Relaxed structures: Rb3O4F

In Rb3O4F, every Rb atom was replaced by K or Cs. Each began in the structure of Rb3O4F, and the atoms and the lattice relaxed within its symmetry.

Rb3O4F (I4/mmm), relaxed in PBEsol (VASP):
{"group": "I4/mmm", "cell": {"a": 4.036, "c": 19.495}, "sites": [["F", "2b", 0, 0, 0.5], ["O", "4e", 0, 0, 0.1393], ["O", "4e", 0, 0, 0.208], ["Rb", "2a", 0, 0, 0], ["Rb", "4e", 0, 0, 0.3437]]}

K3O4F (I4/mmm), relaxed in PBEsol (VASP):
{"group": "I4/mmm", "cell": {"a": 3.823, "c": 18.691}, "sites": [["F", "2b", 0, 0, 0.5], ["K", "2a", 0, 0, 0], ["K", "4e", 0, 0, 0.3444], ["O", "4e", 0, 0, 0.1379], ["O", "4e", 0, 0, 0.2096]]}

Cs3O4F (I4/mmm), relaxed in PBEsol (VASP):
{"group": "I4/mmm", "cell": {"a": 4.284, "c": 20.402}, "sites": [["Cs", "2a", 0, 0, 0], ["Cs", "4e", 0, 0, 0.3434], ["F", "2b", 0, 0, 0.5], ["O", "4e", 0, 0, 0.1412], ["O", "4e", 0, 0, 0.2068]]}

Cs3O4F (I4/mmm), held on the lattice of Rb3O4F, relaxed in r2SCAN (VASP):
{"group": "I4/mmm", "cell": {"a": 4.056, "c": 19.691}, "sites": [["Cs", "2a", 0, 0, 0], ["Cs", "4e", 0, 0, 0.3485], ["F", "2b", 0, 0, 0.5], ["O", "4e", 0, 0, 0.1438], ["O", "4e", 0, 0, 0.2116]]}

Cs3O4F (I4/mmm), held on the lattice of Rb3O4F, relaxed in PBEsol (VASP):
{"group": "I4/mmm", "cell": {"a": 4.036, "c": 19.495}, "sites": [["Cs", "2a", 0, 0, 0], ["Cs", "4e", 0, 0, 0.3484], ["F", "2b", 0, 0, 0.5], ["O", "4e", 0, 0, 0.144], ["O", "4e", 0, 0, 0.2123]]}
